Relaxed structures: TiTe2

Biaxial strain was applied to a sheet of TiTe2 in its plane. Positive strain is tensile. Only the atoms relaxed in the strained cells.

A sheet of TiTe2, +1.2% biaxial strain in its plane, relaxed in PBE (VASP):
3
Lattice="3.7948 0 0 -1.8974 3.2864 0 0 0 16.3055" pbc="T T F"
Te 0 2.191 6.427
Ti 0 0 8.153
Te 1.897 1.095 9.878

A sheet of TiTe2, +1.2% biaxial strain in its plane, relaxed in LDA (GPAW):
3
Lattice="3.6565 0 0 -1.8282 3.1666 0 0 0 16.3055" pbc="T T F"
Te 0 2.111 6.431
Ti 0 0 8.153
Te 1.828 1.056 9.875

A sheet of TiTe2, +2.4% biaxial strain in its plane, relaxed in PBE (VASP):
3
Lattice="3.8398 0 0 -1.9199 3.3254 0 0 0 16.3055" pbc="T T F"
Te 0 2.217 6.447
Ti 0 0 8.153
Te 1.92 1.108 9.858

A sheet of TiTe2, +2.4% biaxial strain in its plane, relaxed in LDA (GPAW):
3
Lattice="3.6999 0 0 -1.8499 3.2042 0 0 0 16.3055" pbc="T T F"
Te 0 2.136 6.451
Ti 0 0 8.153
Te 1.85 1.068 9.855

A sheet of TiTe2, +3.6% biaxial strain in its plane, relaxed in PBE (VASP):
3
Lattice="3.8848 0 0 -1.9424 3.3644 0 0 0 16.3055" pbc="T T F"
Te 0 2.243 6.467
Ti 0 0 8.153
Te 1.942 1.121 9.838

A sheet of TiTe2, +3.6% biaxial strain in its plane, relaxed in LDA (GPAW):
3
Lattice="3.7432 0 0 -1.8716 3.2417 0 0 0 16.3055" pbc="T T F"
Te 0 2.161 6.471
Ti 0 0 8.153
Te 1.872 1.081 9.834
